Relaxed structures: Sc3ZnAl2

In Sc3ZnAl2, every Sc atom was replaced by Y, Zr or Hf. Each began in the structure of Sc3ZnAl2, and the atoms and the lattice relaxed within its symmetry.

Sc3ZnAl2 (P4/mmm), relaxed in AM05 (VASP):
{"group": "P4/mmm", "cell": {"a": 3.289, "c": 10.304}, "sites": [["Al", "2h", 0.5, 0.5, 0.1714], ["Sc", "1a", 0, 0, 0], ["Sc", "2g", 0, 0, 0.3411], ["Zn", "1d", 0.5, 0.5, 0.5]]}

Sc3ZnAl2 (P4/mmm), relaxed in optPBE-vdW (VASP):
{"group": "P4/mmm", "cell": {"a": 3.321, "c": 10.47}, "sites": [["Al", "2h", 0.5, 0.5, 0.1712], ["Sc", "1a", 0, 0, 0], ["Sc", "2g", 0, 0, 0.3403], ["Zn", "1d", 0.5, 0.5, 0.5]]}

Sc3ZnAl2 (P4/mmm), relaxed in r2SCAN+rVV10+SOC (our DFT code):
{"group": "P4/mmm", "cell": {"a": 3.305, "c": 10.342}, "sites": [["Al", "2h", 0.5, 0.5, 0.1716], ["Sc", "1a", 0, 0, 0], ["Sc", "2g", 0, 0, 0.3414], ["Zn", "1d", 0.5, 0.5, 0.5]]}

Y3ZnAl2 (P4/mmm), relaxed in AM05 (VASP):
{"group": "P4/mmm", "cell": {"a": 3.518, "c": 10.866}, "sites": [["Al", "2h", 0.5, 0.5, 0.1711], ["Y", "1a", 0, 0, 0], ["Y", "2g", 0, 0, 0.3393], ["Zn", "1d", 0.5, 0.5, 0.5]]}

Y3ZnAl2 (P4/mmm), relaxed in optPBE-vdW (VASP):
{"group": "P4/mmm", "cell": {"a": 3.566, "c": 11.037}, "sites": [["Al", "2h", 0.5, 0.5, 0.1711], ["Y", "1a", 0, 0, 0], ["Y", "2g", 0, 0, 0.3387], ["Zn", "1d", 0.5, 0.5, 0.5]]}

Y3ZnAl2 (P4/mmm), relaxed in r2SCAN+rVV10+SOC (our DFT code):
{"group": "P4/mmm", "cell": {"a": 3.543, "c": 10.963}, "sites": [["Al", "2h", 0.5, 0.5, 0.1716], ["Y", "1a", 0, 0, 0], ["Y", "2g", 0, 0, 0.3399], ["Zn", "1d", 0.5, 0.5, 0.5]]}

Y3ZnAl2 (P4/mmm), relaxed in HSE06 (our DFT code):
{"group": "P4/mmm", "cell": {"a": 3.56, "c": 10.993}, "sites": [["Al", "2h", 0.5, 0.5, 0.1706], ["Y", "1a", 0, 0, 0], ["Y", "2g", 0, 0, 0.3369], ["Zn", "1d", 0.5, 0.5, 0.5]]}

Zr3ZnAl2 (P4/mmm), relaxed in PBEsol (our DFT code):
{"group": "P4/mmm", "cell": {"a": 3.008, "c": 12.214}, "sites": [["Al", "2h", 0.5, 0.5, 0.17], ["Zn", "1d", 0.5, 0.5, 0.5], ["Zr", "1a", 0, 0, 0], ["Zr", "2g", 0, 0, 0.3386]]}

Zr3ZnAl2 (P4/mmm), relaxed in AM05 (VASP):
{"group": "P4/mmm", "cell": {"a": 3.009, "c": 12.216}, "sites": [["Al", "2h", 0.5, 0.5, 0.1699], ["Zn", "1d", 0.5, 0.5, 0.5], ["Zr", "1a", 0, 0, 0], ["Zr", "2g", 0, 0, 0.3383]]}

Zr3ZnAl2 (P4/mmm), relaxed in optPBE-vdW (VASP):
{"group": "P4/mmm", "cell": {"a": 3.047, "c": 12.423}, "sites": [["Al", "2h", 0.5, 0.5, 0.1692], ["Zn", "1d", 0.5, 0.5, 0.5], ["Zr", "1a", 0, 0, 0], ["Zr", "2g", 0, 0, 0.3364]]}

Zr3ZnAl2 (P4/mmm), relaxed in r2SCAN+rVV10+SOC (our DFT code):
{"group": "P4/mmm", "cell": {"a": 3.033, "c": 12.242}, "sites": [["Al", "2h", 0.5, 0.5, 0.1701], ["Zn", "1d", 0.5, 0.5, 0.5], ["Zr", "1a", 0, 0, 0], ["Zr", "2g", 0, 0, 0.3385]]}

Zr3ZnAl2 (P4/mmm), relaxed in HSE06 (our DFT code):
{"group": "P4/mmm", "cell": {"a": 3.049, "c": 12.204}, "sites": [["Al", "2h", 0.5, 0.5, 0.1701], ["Zn", "1d", 0.5, 0.5, 0.5], ["Zr", "1a", 0, 0, 0], ["Zr", "2g", 0, 0, 0.3379]]}

Hf3ZnAl2 (P4/mmm), relaxed in PBEsol (our DFT code):
{"group": "P4/mmm", "cell": {"a": 2.975, "c": 12.158}, "sites": [["Al", "2h", 0.5, 0.5, 0.1699], ["Hf", "1a", 0, 0, 0], ["Hf", "2g", 0, 0, 0.3382], ["Zn", "1d", 0.5, 0.5, 0.5]]}

Hf3ZnAl2 (P4/mmm), relaxed in AM05 (VASP):
{"group": "P4/mmm", "cell": {"a": 2.974, "c": 12.147}, "sites": [["Al", "2h", 0.5, 0.5, 0.17], ["Hf", "1a", 0, 0, 0], ["Hf", "2g", 0, 0, 0.3383], ["Zn", "1d", 0.5, 0.5, 0.5]]}

Hf3ZnAl2 (P4/mmm), relaxed in optPBE-vdW (VASP):
{"group": "P4/mmm", "cell": {"a": 3.011, "c": 12.364}, "sites": [["Al", "2h", 0.5, 0.5, 0.1693], ["Hf", "1a", 0, 0, 0], ["Hf", "2g", 0, 0, 0.3365], ["Zn", "1d", 0.5, 0.5, 0.5]]}

Hf3ZnAl2 (P4/mmm), relaxed in r2SCAN+rVV10+SOC (our DFT code):
{"group": "P4/mmm", "cell": {"a": 2.993, "c": 12.115}, "sites": [["Al", "2h", 0.5, 0.5, 0.1702], ["Hf", "1a", 0, 0, 0], ["Hf", "2g", 0, 0, 0.3389], ["Zn", "1d", 0.5, 0.5, 0.5]]}

Hf3ZnAl2 (P4/mmm), relaxed in HSE06 (our DFT code):
{"group": "P4/mmm", "cell": {"a": 3.019, "c": 12.207}, "sites": [["Al", "2h", 0.5, 0.5, 0.1701], ["Hf", "1a", 0, 0, 0], ["Hf", "2g", 0, 0, 0.338], ["Zn", "1d", 0.5, 0.5, 0.5]]}

Y3ZnAl2 (P4/mmm), held on the lattice of Sc3ZnAl2, relaxed in r2SCAN (our DFT code):
{"group": "P4/mmm", "cell": {"a": 3.313, "c": 10.374}, "sites": [["Al", "2h", 0.5, 0.5, 0.1708], ["Y", "1a", 0, 0, 0], ["Y", "2g", 0, 0, 0.3396], ["Zn", "1d", 0.5, 0.5, 0.5]]}

Y3ZnAl2 (P4/mmm), held on the lattice of Sc3ZnAl2, relaxed in PBEsol (our DFT code):
{"group": "P4/mmm", "cell": {"a": 3.283, "c": 10.307}, "sites": [["Al", "2h", 0.5, 0.5, 0.1706], ["Y", "1a", 0, 0, 0], ["Y", "2g", 0, 0, 0.3397], ["Zn", "1d", 0.5, 0.5, 0.5]]}

Y3ZnAl2 (P4/mmm), held on the lattice of Sc3ZnAl2, relaxed in AM05 (VASP):
{"group": "P4/mmm", "cell": {"a": 3.289, "c": 10.303}, "sites": [["Al", "2h", 0.5, 0.5, 0.1706], ["Y", "1a", 0, 0, 0], ["Y", "2g", 0, 0, 0.3395], ["Zn", "1d", 0.5, 0.5, 0.5]]}

Y3ZnAl2 (P4/mmm), held on the lattice of Sc3ZnAl2, relaxed in optPBE-vdW (VASP):
{"group": "P4/mmm", "cell": {"a": 3.322, "c": 10.469}, "sites": [["Al", "2h", 0.5, 0.5, 0.1704], ["Y", "1a", 0, 0, 0], ["Y", "2g", 0, 0, 0.3387], ["Zn", "1d", 0.5, 0.5, 0.5]]}

Y3ZnAl2 (P4/mmm), held on the lattice of Sc3ZnAl2, relaxed in r2SCAN+rVV10+SOC (our DFT code):
{"group": "P4/mmm", "cell": {"a": 3.305, "c": 10.343}, "sites": [["Al", "2h", 0.5, 0.5, 0.1708], ["Y", "1a", 0, 0, 0], ["Y", "2g", 0, 0, 0.3398], ["Zn", "1d", 0.5, 0.5, 0.5]]}

Y3ZnAl2 (P4/mmm), held on the lattice of Sc3ZnAl2, relaxed in HSE06 (our DFT code):
{"group": "P4/mmm", "cell": {"a": 3.319, "c": 10.386}, "sites": [["Al", "2h", 0.5, 0.5, 0.1699], ["Y", "1a", 0, 0, 0], ["Y", "2g", 0, 0, 0.3372], ["Zn", "1d", 0.5, 0.5, 0.5]]}
